Relaxed structures: BaAlP2O8

The amount of Te in BaAlP2O8 was varied, by putting it in place of one P atom in cells of 36 and 24 atoms. In each cell the atoms and the lattice relaxed.

BaAlP2O8 (P-3m1), relaxed in r2SCAN+D4:
{"group": "P-3m1", "cell": {"a": 5.059, "c": 7.238}, "sites": [["Al", "1b", 0, 0, 0.5], ["Ba", "1a", 0, 0, 0], ["O", "2d", "1/3", "2/3", 0.9342], ["O", "6i", 0.1683, 0.3366, 0.656], ["P", "2d", "1/3", "2/3", 0.7234]]}

Te substituting for P in BaAlP2O8 (P-3m1), 16.7% Te, relaxed in r2SCAN:
{"group": "R3", "cell": {"a": 8.624, "c": 22.427}, "sites": [["Al", "9b", 0.0149, 0.3363, 0.1644], ["Ba", "9b", 0.0159, 0.3347, 0.3353], ["O", "3a", 0, 0, 0.3068], ["O", "3a", 0, 0, 0.6353], ["O", "3a", 0, 0, 0.9858], ["O", "9b", 0.0115, 0.6915, 0.694], ["O", "9b", 0.0497, 0.5249, 0.1135], ["O", "9b", 0.0502, 0.5308, 0.7787], ["O", "9b", 0.0547, 0.5318, 0.4561], ["O", "9b", 0.1798, 0.4339, 0.5538], ["O", "9b", 0.1849, 0.0384, 0.2174], ["O", "9b", 0.1924, 0.0724, 0.5454], ["P", "3a", 0, 0, 0.2383], ["P", "3a", 0, 0, 0.5668], ["P", "9b", 0.0016, 0.6739, 0.7621], ["Te", "3a", 0, 0, 0.9053]]}

Te substituting for P in BaAlP2O8 (P-3m1), 16.7% Te, relaxed in PBEsol:
{"group": "R3", "cell": {"a": 8.639, "c": 22.242}, "sites": [["Al", "9b", 0.0149, 0.3364, 0.4977], ["Ba", "9b", 0.0184, 0.3365, 0.6684], ["O", "3a", 0, 0, 0.3209], ["O", "3a", 0, 0, 0.6421], ["O", "3a", 0, 0, 0.9703], ["O", "9b", 0.0121, 0.694, 0.0256], ["O", "9b", 0.0492, 0.5238, 0.4459], ["O", "9b", 0.0495, 0.5296, 0.1108], ["O", "9b", 0.0544, 0.5314, 0.7893], ["O", "9b", 0.1788, 0.4322, 0.8881], ["O", "9b", 0.185, 0.0369, 0.5516], ["O", "9b", 0.1931, 0.0723, 0.8793], ["P", "3a", 0, 0, 0.5728], ["P", "3a", 0, 0, 0.9009], ["P", "9b", 0.0018, 0.6742, 0.0945], ["Te", "3a", 0, 0, 0.2394]]}

Te substituting for P in BaAlP2O8 (P-3m1), 16.7% Te, relaxed in r2SCAN+D4:
{"group": "R3", "cell": {"a": 8.572, "c": 22.321}, "sites": [["Al", "9b", 0.0148, 0.3363, 0.1644], ["Ba", "9b", 0.014, 0.3337, 0.3354], ["O", "3a", 0, 0, 0.3073], ["O", "3a", 0, 0, 0.636], ["O", "3a", 0, 0, 0.9858], ["O", "9b", 0.0111, 0.6901, 0.6935], ["O", "9b", 0.0537, 0.5269, 0.1132], ["O", "9b", 0.0544, 0.5329, 0.7789], ["O", "9b", 0.0587, 0.5337, 0.4558], ["O", "9b", 0.1815, 0.432, 0.5536], ["O", "9b", 0.1872, 0.0425, 0.2176], ["O", "9b", 0.1939, 0.0752, 0.5458], ["P", "3a", 0, 0, 0.2385], ["P", "3a", 0, 0, 0.5672], ["P", "9b", 0.0016, 0.6737, 0.7619], ["Te", "3a", 0, 0, 0.9049]]}

Te substituting for P in BaAlP2O8 (P-3m1), 25% Te, relaxed in r2SCAN:
24
Lattice="2.5224 4.3691 0.0001 -5.0445 -0.0002 0.0002 -0.0005 0.0006 15.0133" pbc="T T T"
O -0.014 2.917 0.433
Te -0.014 2.918 2.246
O 0.648 1.298 2.712
O -1.748 3.155 2.711
O 1.058 4.302 2.71
Al -0.014 0.005 3.987
O -3.547 0.388 4.998
O -1.103 1.124 4.996
O -2.962 2.872 4.996
P -2.537 1.461 5.47
O -2.536 1.462 6.999
Ba -0.015 0.005 7.534
O -0.014 2.919 8.068
P -0.013 2.917 9.593
O -0.017 1.472 10.08
O -1.262 3.642 10.085
O 1.24 3.635 10.082
Al -0.014 0.005 11.213
O -3.793 0.742 12.368
O -1.285 0.735 12.366
O -2.532 2.91 12.37
P -2.536 1.462 12.854
O -2.535 1.46 14.382
Ba -0.014 0.006 14.775

Te substituting for P in BaAlP2O8 (P-3m1), 25% Te, relaxed in PBEsol:
24
Lattice="2.5236 4.3712 0 -5.0472 0 0.0001 -0.0003 0.0001 14.894" pbc="T T T"
O -0.013 2.919 0.39
Te -0.014 2.919 2.211
O 0.658 1.287 2.672
O -1.764 3.154 2.67
O 1.063 4.318 2.671
Al -0.014 0.005 3.956
O -3.551 0.382 4.974
O -1.096 1.124 4.974
O -2.966 2.879 4.973
P -2.538 1.462 5.448
O -2.538 1.462 6.984
Ba -0.014 0.004 7.473
O -0.014 2.919 7.96
P -0.013 2.918 9.491
O -0.016 1.466 9.982
O -1.269 3.647 9.984
O 1.246 3.641 9.982
Al -0.014 0.005 11.124
O -3.8 0.738 12.289
O -1.28 0.731 12.288
O -2.534 2.917 12.289
P -2.538 1.462 12.777
O -2.537 1.461 14.311
Ba -0.014 0.005 14.657

Te substituting for P in BaAlP2O8 (P-3m1), 25% Te, relaxed in r2SCAN+D4:
24
Lattice="2.5156 4.357 0.0005 -5.0313 0.0001 -0.0001 0.0004 0.0014 14.8869" pbc="T T T"
O -0.015 2.91 0.403
Te -0.013 2.909 2.214
O 0.657 1.291 2.674
O -1.748 3.138 2.677
O 1.055 4.297 2.673
Al -0.013 0.005 3.947
O -3.529 0.376 4.953
O -1.092 1.132 4.951
O -2.966 2.864 4.954
P -2.529 1.457 5.427
O -2.527 1.456 6.955
Ba -0.015 0.004 7.469
O -0.012 2.911 7.98
P -0.015 2.912 9.504
O -0.027 1.471 9.997
O -1.26 3.643 9.991
O 1.238 3.625 9.996
Al -0.014 0.006 11.125
O -3.785 0.744 12.275
O -1.282 0.725 12.279
O -2.517 2.902 12.275
P -2.529 1.458 12.765
O -2.53 1.458 14.292
Ba -0.014 0.008 14.67
